Relaxed structures: LiLuF4

Films of LiLuF4 were cut with (001) or (101) faces. Each has the bulk's composition, and bare surfaces. The in-plane lattice was held at the bulk's, and all atoms relaxed.

LiLuF4 (I41/a), relaxed in HSE06:
{"group": "I4_1/a", "origin": 2, "cell": {"a": 5.138, "c": 10.575}, "sites": [["F", "16f", 0.1667, 0.466, 0.7944], ["Li", "4a", 0, 0.25, 0.125], ["Lu", "4b", 0, 0.25, 0.625]]}

LiLuF4 (I41/a), relaxed in r2SCAN+SOC:
{"group": "I4_1/a", "origin": 2, "cell": {"a": 5.109, "c": 10.508}, "sites": [["F", "16f", 0.1666, 0.467, 0.7942], ["Li", "4a", 0, 0.25, 0.125], ["Lu", "4b", 0, 0.25, 0.625]]}

The (001) surface of LiLuF4 (I41/a), 10.5 Å film, relaxed in HSE06:
24
Lattice="5.1379 0 0 0 5.1379 0 0 0 22.5553" pbc="T T F"
F 1.428 0.125 6.389
F 3.71 2.444 6.389
Li 0 1.284 7.019
Lu 2.569 3.853 7.392
F 0.867 2.715 8.083
F 4.271 4.992 8.083
F 3.417 2.762 9.172
F 1.721 4.945 9.172
Lu 0 3.853 9.946
Li 2.569 1.284 9.979
F 4.044 0.425 10.784
F 1.094 2.144 10.784
F 4.044 2.994 11.771
F 1.094 4.713 11.771
Lu 0 1.284 12.609
Li 2.569 3.853 12.577
F 3.417 0.193 13.383
F 1.721 2.376 13.383
F 0.867 0.146 14.472
F 4.271 2.423 14.472
Lu 2.569 1.284 15.163
Li 0 3.853 15.536
F 1.428 2.694 16.167
F 3.71 5.013 16.167

The (001) surface of LiLuF4 (I41/a), 10.5 Å film, relaxed in PBEsol:
24
Lattice="5.1201 0 0 0 5.1201 0 0 0 22.5553" pbc="T T F"
F 1.433 0.121 6.422
F 3.687 2.439 6.422
Li 0 1.28 7.049
Lu 2.56 3.84 7.428
F 0.865 2.707 8.114
F 4.255 4.973 8.114
F 3.408 2.753 9.193
F 1.712 4.928 9.193
Li 2.56 1.28 9.994
Lu 0 3.84 9.957
F 4.032 0.42 10.79
F 1.088 2.14 10.79
F 4.032 2.98 11.765
F 1.088 4.7 11.765
Lu 0 1.28 12.598
Li 2.56 3.84 12.561
F 3.408 0.192 13.363
F 1.712 2.368 13.363
F 0.865 0.147 14.441
F 4.255 2.413 14.441
Lu 2.56 1.28 15.127
Li 0 3.84 15.507
F 1.433 2.681 16.134
F 3.687 4.999 16.134

The (001) surface of LiLuF4 (I41/a), 10.5 Å film, relaxed in r2SCAN:
24
Lattice="5.1097 0 0 0 5.1097 0 0 0 22.5553" pbc="T T F"
F 1.423 0.132 6.415
F 3.686 2.422 6.415
Li 0 1.277 7.048
Lu 2.555 3.832 7.416
F 0.857 2.697 8.108
F 4.253 4.968 8.108
F 3.396 2.741 9.184
F 1.714 4.924 9.184
Li 2.555 1.277 9.99
Lu 0 3.832 9.954
F 4.018 0.425 10.79
F 1.092 2.13 10.79
F 4.017 2.98 11.765
F 1.092 4.685 11.765
Lu 0 1.277 12.602
Li 2.555 3.832 12.565
F 3.396 0.186 13.371
F 1.714 2.369 13.371
F 0.857 0.142 14.447
F 4.253 2.413 14.447
Lu 2.555 1.277 15.14
Li 0 3.832 15.507
F 1.423 2.687 16.14
F 3.686 4.977 16.14

The (001) surface of LiLuF4 (I41/a), 10.5 Å film, relaxed in r2SCAN+SOC:
24
Lattice="5.1086 0 0 0 5.1086 0 0 0 22.5553" pbc="T T F"
F 1.424 0.132 6.417
F 3.685 2.423 6.417
Li 0 1.277 7.049
Lu 2.554 3.831 7.417
F 0.857 2.696 8.109
F 4.251 4.967 8.109
F 3.396 2.741 9.185
F 1.713 4.922 9.185
Li 2.554 1.277 9.99
Lu 0 3.831 9.954
F 4.017 0.424 10.79
F 1.092 2.13 10.79
F 4.017 2.979 11.766
F 1.092 4.684 11.766
Lu 0 1.277 12.601
Li 2.554 3.831 12.565
F 3.396 0.186 13.371
F 1.713 2.368 13.371
F 0.857 0.142 14.446
F 4.251 2.413 14.446
Lu 2.554 1.277 15.139
Li 0 3.831 15.506
F 1.424 2.686 16.138
F 3.685 4.977 16.138

The (101) surface of LiLuF4 (I41/a), 9.2 Å film, relaxed in HSE06:
24
Lattice="5.1379 0 0 -2.569 5.8784 0 0 0 21.0507" pbc="T T F"
F 0.088 1.293 6.11
F 1.998 3.73 6.835
F -0.527 5.05 6.882
Lu 1.452 5.703 6.905
Li 1.274 2.149 7.359
F 2.992 1.393 8.046
Li -1.16 4.582 8.599
F 0.036 0.028 8.671
F 0.386 2.561 9.237
F 0.331 5.166 9.67
F 3.086 3.427 9.849
Lu 3.886 1.309 10.058
Lu 1.252 3.651 10.993
F 2.052 1.533 11.202
F 2.238 5.672 11.381
F -0.386 2.399 11.814
F -0.036 4.932 12.379
Li 1.16 0.379 12.452
F 2.146 3.567 13.005
Li 3.864 2.811 13.692
Lu 1.116 5.135 14.146
F 3.14 1.23 14.216
F -2.042 5.788 14.169
F -0.088 3.667 14.941

The (101) surface of LiLuF4 (I41/a), 9.2 Å film, relaxed in PBEsol:
24
Lattice="5.1201 0 0 -2.56 5.8319 0 0 0 21.0507" pbc="T T F"
F 0.078 1.297 6.173
F -0.49 5.031 6.843
Lu 1.467 5.677 7.017
F 2.095 3.73 7.059
Li 1.275 2.121 7.436
F 3.001 1.419 8.102
Li -1.174 4.449 8.521
F 0.12 0.08 8.742
F 0.347 2.579 9.218
F 0.401 5.127 9.581
F 3.108 3.422 9.917
Lu 3.888 1.297 10.096
Lu 1.232 3.624 10.955
F 2.012 1.499 11.133
F 2.159 5.626 11.47
F -0.347 2.342 11.833
F -0.12 4.84 12.308
Li 1.174 0.472 12.53
F 2.119 3.502 12.948
Li 3.845 2.8 13.614
F 3.025 1.191 13.991
Lu 1.093 5.076 14.034
F -2.07 5.722 14.208
F -0.078 3.624 14.878

The (101) surface of LiLuF4 (I41/a), 9.2 Å film, relaxed in r2SCAN:
24
Lattice="5.1097 0 0 -2.5548 5.8437 0 0 0 21.0507" pbc="T T F"
F 0.106 1.31 6.229
F -0.467 5.011 6.829
Lu 1.477 5.689 7.056
F 2.15 3.751 7.17
Li 1.289 2.139 7.485
F 2.998 1.427 8.114
Li -1.202 4.405 8.479
F 0.163 0.093 8.775
F 0.339 2.594 9.203
F 0.432 5.136 9.535
F 3.122 3.436 9.947
Lu 3.889 1.295 10.111
Lu 1.22 3.636 10.94
F 1.988 1.495 11.104
F 2.123 5.639 11.516
F -0.339 2.337 11.848
F -0.163 4.838 12.275
Li 1.202 0.526 12.572
F 2.112 3.503 12.936
Li 3.821 2.792 13.566
F 2.959 1.18 13.881
Lu 1.078 5.085 13.995
F -2.088 5.764 14.222
F -0.106 3.621 14.822

The (101) surface of LiLuF4 (I41/a), 9.2 Å film, relaxed in r2SCAN+SOC:
24
Lattice="5.1086 0 0 -2.5543 5.8419 0 0 0 21.0507" pbc="T T F"
F 0.105 1.307 6.229
F -0.465 5.007 6.828
Lu 1.476 5.687 7.057
F 2.149 3.75 7.17
Li 1.288 2.138 7.484
F 2.996 1.426 8.115
Li -1.202 4.402 8.479
F 0.162 0.093 8.775
F 0.339 2.593 9.203
F 0.432 5.134 9.536
F 3.12 3.435 9.947
Lu 3.889 1.295 10.111
Lu 1.22 3.634 10.94
F 1.988 1.494 11.104
F 2.122 5.637 11.515
F -0.339 2.336 11.847
F -0.162 4.836 12.276
Li 1.202 0.527 12.572
F 2.112 3.503 12.936
Li 3.821 2.792 13.566
F 2.959 1.179 13.881
Lu 1.078 5.084 13.994
F -2.089 5.764 14.222
F -0.105 3.622 14.821
